Computed properties of Y2Se3 (P21/m)

This crystal was modelled from Bi2Se3 (P21/m) by replacing Bi by Y.

Structure relaxed by PBEsol in our DFT code. Also run on that structure: the hybrid HSE06 (VASP). Relaxed separately: the machine-learned potential PET-OMAD-S and r2SCAN+rVV10 (our DFT code).

Computing times, on virtual CPUs of a shared AMD EPYC server
Method | k-points | One run
PBEsol (our DFT code) | 4×6×3 | 66 s on 1 CPU
r2SCAN+rVV10 (our DFT code) | 4×6×3 | 41 s on 1 CPU
HSE06 (VASP) | 2×4×2 | not given
HISS (our DFT code) | 2×4×2 | 99 s on 1 CPU
PET-OMAD-S | n/a | under 1 s on 1 CPU
One run is the wall time to compute the 10-atom cell from scratch, at fixed geometry with those k-points, plus any analysis of its bands, orbitals and charges, which differs between methods.

The crystal is monoclinic (P21/m). Its primitive cell in POSCAR format:
Y2Se3
1.0
7.0591 0 0.0745
0 4.079 0
-0.0164 0 9.836
Se Y
6 4
Direct
0.0662 0.75 0.6664
0.9338 0.25 0.3336
0.4063 0.75 0.3448
0.5937 0.25 0.6552
0.7614 0.75 0.0113
0.2386 0.25 0.9887
0.1051 0.75 0.1467
0.8949 0.25 0.8533
0.7453 0.75 0.4892
0.2547 0.25 0.5108

Y has 6 Se at 2.73 to 2.99 Å.

Property | PBEsol | HSE06 | PET-OMAD-S | r2SCAN+rVV10
Band gap (eV) | 1.26 | 2.10 | n/a | 1.71
Formation energy (eV/atom) | −1.865 | n/a | −1.869 | −2.164
Volume per atom (Å³) | 28.32 | n/a | 28.18 | 28.89
Bulk modulus (GPa) | 31 | n/a | 30 | n/a
Harmonic-mean hole mass (m_e) | 0.67 | n/a | n/a | 0.79
Shear modulus (GPa) | 19 | n/a | 20 | n/a
Debye temperature from elasticity (K) | 215 | n/a | 221 | n/a
Highest TO phonon at Γ (cm⁻¹) | 227 | n/a | 227 | n/a

In PBEsol the gap is nearly direct; the valence edge is mainly Se p; the conduction edge is mainly Y d.

At 0 K, PBEsol finds no imaginary vibration at the zone centre.